Relaxed structures: HgS

In HgS, a fraction x of the S atoms was replaced by Se. Every composition used one cell of 8 atoms with 4 of these sites, and the atoms and the lattice relaxed.

HgS (P42/mnm), relaxed in LDA (Quantum ESPRESSO):
{"group": "P4_2/mnm", "cell": {"a": 7.078, "c": 4.136}, "sites": [["Hg", "4f", 0.187, 0.187, 0], ["S", "4g", 0.1773, 0.8227, 0]]}

HgS (P42/mnm), relaxed in mBEEF (VASP):
{"group": "P4_2/mnm", "cell": {"a": 7.236, "c": 4.208}, "sites": [["Hg", "4f", 0.1864, 0.1864, 0], ["S", "4g", 0.1786, 0.8214, 0]]}

HgS (P42/mnm), relaxed in r2SCANh (our DFT code):
{"group": "P4_2/mnm", "cell": {"a": 7.143, "c": 4.234}, "sites": [["Hg", "4f", 0.1874, 0.1874, 0], ["S", "4g", 0.1807, 0.8193, 0]]}

HgS (P42/mnm), relaxed in PBEsol+D3 (SIESTA):
{"group": "P4_2/mnm", "cell": {"a": 6.996, "c": 4.249}, "sites": [["Hg", "4f", 0.1889, 0.1889, 0], ["S", "4g", 0.1815, 0.8185, 0]]}

Hg4SeS3 (Amm2), relaxed in r2SCAN (our DFT code):
{"group": "Amm2", "cell": {"a": 4.257, "b": 10.213, "c": 10.398}, "sites": [["Hg", "2b", 0.5, 0, 0.3231], ["Hg", "2b", 0.5, 0, 0.6876], ["Hg", "4d", 0, 0.1889, 0.9939], ["S", "2a", 0, 0, 0.8187], ["S", "4e", 0.5, 0.1789, 0.5025], ["Se", "2a", 0, 0, 0.178]]}

Hg4SeS3 (Amm2), relaxed in PBEsol (our DFT code):
{"group": "Amm2", "cell": {"a": 4.201, "b": 10.16, "c": 10.336}, "sites": [["Hg", "2b", 0.5, 0, 0.3233], ["Hg", "2b", 0.5, 0, 0.6873], ["Hg", "4d", 0, 0.1889, 0.9938], ["S", "2a", 0, 0, 0.8208], ["S", "4e", 0.5, 0.1769, 0.5025], ["Se", "2a", 0, 0, 0.176]]}

Hg4SeS3 (Amm2), relaxed in r2SCAN+D3(BJ)-ATM (our DFT code):
{"group": "Amm2", "cell": {"a": 4.256, "b": 10.142, "c": 10.337}, "sites": [["Hg", "2b", 0.5, 0, 0.3227], ["Hg", "2b", 0.5, 0, 0.688], ["Hg", "4d", 0, 0.1894, 0.9936], ["S", "2a", 0, 0, 0.8181], ["S", "4e", 0.5, 0.1795, 0.5027], ["Se", "2a", 0, 0, 0.1786]]}

Hg4SeS3 (Amm2), relaxed in HSE06 (VASP):
{"group": "Amm2", "cell": {"a": 4.262, "b": 10.221, "c": 10.371}, "sites": [["Hg", "2b", 0.5, 0, 0.3223], ["Hg", "2b", 0.5, 0, 0.6877], ["Hg", "4d", 0, 0.1893, 0.9951], ["S", "2a", 0, 0, 0.8184], ["S", "4e", 0.5, 0.1788, 0.5019], ["Se", "2a", 0, 0, 0.1776]]}

Hg2SeS (Cmmm), relaxed in PBEsol (our DFT code):
{"group": "Cmmm", "cell": {"a": 10.195, "b": 10.541, "c": 4.242}, "sites": [["Hg", "4h", 0.1919, 0.5, 0.5], ["Hg", "4i", 0, 0.1784, 0], ["S", "4g", 0.1761, 0, 0], ["Se", "4j", 0, 0.3222, 0.5]]}

Hg2SeS (Cmmm), relaxed in LDA (Quantum ESPRESSO):
{"group": "Cmmm", "cell": {"a": 10.069, "b": 10.428, "c": 4.211}, "sites": [["Hg", "4h", 0.1926, 0.5, 0.5], ["Hg", "4i", 0, 0.1791, 0], ["S", "4g", 0.1761, 0, 0], ["Se", "4j", 0, 0.3223, 0.5]]}

Hg2SeS (Cmmm), relaxed in mBEEF (VASP):
{"group": "Cmmm", "cell": {"a": 10.299, "b": 10.626, "c": 4.283}, "sites": [["Hg", "4h", 0.1906, 0.5, 0.5], ["Hg", "4i", 0, 0.1792, 0], ["S", "4g", 0.1778, 0, 0], ["Se", "4j", 0, 0.3203, 0.5]]}

Hg2SeS (Cmmm), relaxed in r2SCAN+D3(BJ)-ATM (our DFT code):
{"group": "Cmmm", "cell": {"a": 10.168, "b": 10.553, "c": 4.294}, "sites": [["Hg", "4h", 0.1921, 0.5, 0.5], ["Hg", "4i", 0, 0.1789, 0], ["S", "4g", 0.1787, 0, 0], ["Se", "4j", 0, 0.3196, 0.5]]}

Hg2SeS (Cmmm), relaxed in r2SCANh (our DFT code):
{"group": "Cmmm", "cell": {"a": 10.216, "b": 10.575, "c": 4.284}, "sites": [["Hg", "4h", 0.1915, 0.5, 0.5], ["Hg", "4i", 0, 0.1784, 0], ["S", "4g", 0.1783, 0, 0], ["Se", "4j", 0, 0.3199, 0.5]]}

Hg2SeS (Cmmm), relaxed in HSE06 (VASP):
{"group": "Cmmm", "cell": {"a": 10.254, "b": 10.569, "c": 4.302}, "sites": [["Hg", "4h", 0.1919, 0.5, 0.5], ["Hg", "4i", 0, 0.1791, 0], ["S", "4g", 0.1782, 0, 0], ["Se", "4j", 0, 0.3203, 0.5]]}

Hg2SeS (Cmmm), relaxed in PBEsol+D3 (SIESTA):
{"group": "Cmmm", "cell": {"a": 9.921, "b": 10.372, "c": 4.327}, "sites": [["Hg", "4h", 0.1943, 0.5, 0.5], ["Hg", "4i", 0, 0.1794, 0], ["S", "4g", 0.181, 0, 0], ["Se", "4j", 0, 0.3179, 0.5]]}

Hg4Se3S (Amm2), relaxed in r2SCAN (our DFT code):
{"group": "Amm2", "cell": {"a": 4.339, "b": 10.635, "c": 10.452}, "sites": [["Hg", "2b", 0.5, 0, 0.3179], ["Hg", "2b", 0.5, 0, 0.693], ["Hg", "4d", 0, 0.1811, 0.9936], ["S", "2a", 0, 0, 0.8197], ["Se", "2a", 0, 0, 0.177], ["Se", "4e", 0.5, 0.1796, 0.5026]]}

Hg4Se3S (Amm2), relaxed in PBEsol (our DFT code):
{"group": "Amm2", "cell": {"a": 4.286, "b": 10.57, "c": 10.399}, "sites": [["Hg", "2b", 0.5, 0, 0.3177], ["Hg", "2b", 0.5, 0, 0.6931], ["Hg", "4d", 0, 0.1811, 0.9935], ["S", "2a", 0, 0, 0.8218], ["Se", "2a", 0, 0, 0.1751], ["Se", "4e", 0.5, 0.1776, 0.5027]]}

Hg4Se3S (Amm2), relaxed in r2SCAN+D3(BJ)-ATM (our DFT code):
{"group": "Amm2", "cell": {"a": 4.335, "b": 10.572, "c": 10.381}, "sites": [["Hg", "2b", 0.5, 0, 0.3176], ["Hg", "2b", 0.5, 0, 0.6934], ["Hg", "4d", 0, 0.1814, 0.9933], ["S", "2a", 0, 0, 0.8191], ["Se", "2a", 0, 0, 0.1776], ["Se", "4e", 0.5, 0.1802, 0.5029]]}

Hg4Se3S (Amm2), relaxed in HSE06 (VASP):
{"group": "Amm2", "cell": {"a": 4.324, "b": 10.655, "c": 10.495}, "sites": [["Hg", "2b", 0.5, 0, 0.3181], ["Hg", "2b", 0.5, 0, 0.6923], ["Hg", "4d", 0, 0.1807, 0.9942], ["S", "2a", 0, 0, 0.8206], ["Se", "2a", 0, 0, 0.1762], ["Se", "4e", 0.5, 0.1787, 0.5022]]}

HgSe (P42/mnm), relaxed in mBEEF (VASP):
{"group": "P4_2/mnm", "cell": {"a": 7.55, "c": 4.369}, "sites": [["Hg", "4f", 0.1846, 0.1846, 0], ["Se", "4g", 0.1788, 0.8212, 0]]}

HgSe (P42/mnm), relaxed in r2SCANh (our DFT code):
{"group": "P4_2/mnm", "cell": {"a": 7.514, "c": 4.369}, "sites": [["Hg", "4f", 0.1837, 0.1837, 0], ["Se", "4g", 0.1792, 0.8208, 0]]}

HgSe (P42/mnm), relaxed in HSE06 (VASP):
{"group": "P4_2/mnm", "cell": {"a": 7.557, "c": 4.369}, "sites": [["Hg", "4f", 0.1835, 0.1835, 0], ["Se", "4g", 0.1782, 0.8218, 0]]}

HgSe (P42/mnm), relaxed in PBEsol+D3 (SIESTA):
{"group": "P4_2/mnm", "cell": {"a": 7.341, "c": 4.42}, "sites": [["Hg", "4f", 0.1842, 0.1842, 0], ["Se", "4g", 0.1824, 0.8176, 0]]}
